Relaxed structures: WC

In WC, a fraction x of the W atoms was replaced by Mo. Every composition used one cell of 6 atoms with 3 of these sites, and the atoms and the lattice relaxed.

WC (P-6m2), relaxed in PBE (GPAW):
{"group": "P-6m2", "cell": {"a": 2.92, "c": 2.846}, "sites": [["C", "1f", "2/3", "1/3", 0.5], ["W", "1a", 0, 0, 0]]}

WC (P-6m2), relaxed in optB86b-vdW (VASP):
{"group": "P-6m2", "cell": {"a": 2.915, "c": 2.846}, "sites": [["C", "1f", "2/3", "1/3", 0.5], ["W", "1a", 0, 0, 0]]}

MoW2C3 (R32), relaxed in optB86b-vdW (VASP):
{"group": "R32", "cell": {"a": 5.045, "c": 8.517}, "sites": [["C", "9e", 0, 0.6679, 0.5], ["Mo", "3a", 0, 0, 0], ["W", "6c", 0, 0, 0.3331]]}

Mo2WC3 (R32), relaxed in optB86b-vdW (VASP):
{"group": "R32", "cell": {"a": 5.042, "c": 8.494}, "sites": [["C", "9e", 0, 0.6653, 0.5], ["Mo", "6c", 0, 0, 0.3336], ["W", "3a", 0, 0, 0]]}

MoC (P-6m2), relaxed in PBE (GPAW):
{"group": "P-6m2", "cell": {"a": 2.914, "c": 2.822}, "sites": [["C", "1f", "2/3", "1/3", 0.5], ["Mo", "1a", 0, 0, 0]]}

MoC (P-6m2), relaxed in optB86b-vdW (VASP):
{"group": "P-6m2", "cell": {"a": 2.909, "c": 2.823}, "sites": [["C", "1f", "2/3", "1/3", 0.5], ["Mo", "1a", 0, 0, 0]]}
